Relaxed structures: Cd4Se3Te

In Cd4Se3Te, one Se atom in 12 (site 2 of 2) was replaced by Cl or Bi. All runs used one cell of 32 atoms, in which the atoms and the lattice relaxed.

Cd4Se3Te (P-4m2), relaxed in r2SCAN:
{"group": "P-4m2", "cell": {"a": 4.423, "c": 12.414}, "sites": [["Cd", "2g", 0, 0.5, 0.1198], ["Cd", "2g", 0, 0.5, 0.6392], ["Se", "1a", 0, 0, 0], ["Se", "2f", 0.5, 0.5, 0.24], ["Te", "1d", 0, 0, 0.5]]}

Cd4Se3Te (P-4m2), relaxed in PBEsol:
{"group": "P-4m2", "cell": {"a": 4.383, "c": 12.309}, "sites": [["Cd", "2g", 0, 0.5, 0.12], ["Cd", "2g", 0, 0.5, 0.6389], ["Se", "1a", 0, 0, 0], ["Se", "2f", 0.5, 0.5, 0.2403], ["Te", "1d", 0, 0, 0.5]]}

Cl substituting for Se (site 2 of 2) in Cd4Se3Te (P-4m2), 1 in 12, relaxed in r2SCAN:
{"group": "I-4m2", "cell": {"a": 8.893, "c": 24.888}, "sites": [["Cd", "8i", 0, 0.2467, 0.5605], ["Cd", "8i", 0, 0.2484, 0.8186], ["Cd", "8i", 0, 0.2513, 0.3201], ["Cd", "8i", 0, 0.2642, 0.0628], ["Cl", "2a", 0, 0, 0], ["Se", "2b", 0, 0, 0.5], ["Se", "4f", 0, 0.5, 0.5023], ["Se", "16j", 0.248, 0.2496, 0.8801], ["Te", "2c", 0, 0.5, 0.25], ["Te", "2d", 0, 0.5, 0.75], ["Te", "4e", 0, 0, 0.2513]]}

Cl substituting for Se (site 2 of 2) in Cd4Se3Te (P-4m2), 1 in 12, relaxed in PBEsol:
{"group": "I-4m2", "cell": {"a": 8.808, "c": 24.677}, "sites": [["Cd", "8i", 0, 0.2466, 0.5606], ["Cd", "8i", 0, 0.2481, 0.8183], ["Cd", "8i", 0, 0.2517, 0.3201], ["Cd", "8i", 0, 0.2639, 0.0628], ["Cl", "2a", 0, 0, 0], ["Se", "2b", 0, 0, 0.5], ["Se", "4f", 0, 0.5, 0.5024], ["Se", "16j", 0.2478, 0.2497, 0.8799], ["Te", "2c", 0, 0.5, 0.25], ["Te", "2d", 0, 0.5, 0.75], ["Te", "4e", 0, 0, 0.2516]]}

Bi substituting for Se (site 2 of 2) in Cd4Se3Te (P-4m2), 1 in 12, spin-polarized, relaxed in r2SCAN:
{"group": "I-4m2", "cell": {"a": 8.824, "c": 25.37}, "sites": [["Bi", "2a", 0, 0, 0], ["Cd", "8i", 0, 0.2434, 0.3159], ["Cd", "8i", 0, 0.2496, 0.5593], ["Cd", "8i", 0, 0.2549, 0.8209], ["Cd", "8i", 0, 0.26, 0.0663], ["Se", "2b", 0, 0, 0.5], ["Se", "4f", 0, 0.5, 0.0008], ["Se", "16j", 0.2434, 0.2447, 0.6222], ["Te", "2c", 0, 0.5, 0.25], ["Te", "2d", 0, 0.5, 0.75], ["Te", "4e", 0, 0, 0.2452]]}

Bi substituting for Se (site 2 of 2) in Cd4Se3Te (P-4m2), 1 in 12, spin-polarized, relaxed in PBEsol:
{"group": "I-4m2", "cell": {"a": 8.741, "c": 25.156}, "sites": [["Bi", "2a", 0, 0, 0], ["Cd", "8i", 0, 0.2434, 0.3157], ["Cd", "8i", 0, 0.2497, 0.5593], ["Cd", "8i", 0, 0.2549, 0.8209], ["Cd", "8i", 0, 0.2603, 0.0663], ["Se", "2b", 0, 0, 0.5], ["Se", "4f", 0, 0.5, 0.0007], ["Se", "16j", 0.2435, 0.2447, 0.6223], ["Te", "2c", 0, 0.5, 0.25], ["Te", "2d", 0, 0.5, 0.75], ["Te", "4e", 0, 0, 0.2451]]}
